AgAu7Zn8 (Pm-3m)

AgAu7Zn8 was modelled from AgZn (Pm-3m) by replacing 87.5% of the Ag by Au in an ordered pattern.

How was it computed?
PBE: plane-wave DFT (VASP), gave the structure
MACE-MPA-0: machine-learned potential, relaxed for itself

Computing times, on virtual CPUs of a shared server
Method | k-points | One run
PBE (VASP) | 5×5×5 | 3.1 min on 1 CPU
MACE-MPA-0 | n/a | under 1 s on 1 CPU
One run is the wall time to compute the 16-atom cell from scratch, at fixed geometry with those k-points, plus any analysis of its bands, orbitals and charges, which differs between methods.

The density of states is a broadened average over interpolated bands, and can be 20% or more from the value at the Fermi level itself.

Where are the atoms?
The crystal is cubic (Pm-3m). Its primitive cell in POSCAR format:
AgAu7Zn8
1.0
3.6781 5.2017 0
3.6781 -2.6008 4.5048
3.6781 -2.6008 -4.5048
Zn Au Ag
8 7 1
Direct
0.2493 0.2493 0.2493
0.2493 0.2493 0.7507
0.2493 0.7507 0.2493
0.2493 0.7507 0.7507
0.7507 0.2493 0.2493
0.7507 0.2493 0.7507
0.7507 0.7507 0.2493
0.7507 0.7507 0.7507
0 0 0
0 0 0.5
0 0.5 0
0 0.5 0.5
0.5 0 0
0.5 0 0.5
0.5 0.5 0
0.5 0.5 0.5

What does the calculation predict?
Property | Method and value
Formation energy (eV/atom) | PBE gives −0.190, MACE-MPA-0 gives −0.193
Volume per atom (Å³) | PBE gives 16.16, MACE-MPA-0 gives 16.14
Bulk modulus (GPa) | MACE-MPA-0 gives 114
Density of states within 0.4 eV of E_F (states/eV per atom) | PBE gives 0.24

It has no band gap in PBE.

What is known of its stability?
At 0 K, MACE-MPA-0 finds no imaginary vibration at the zone centre.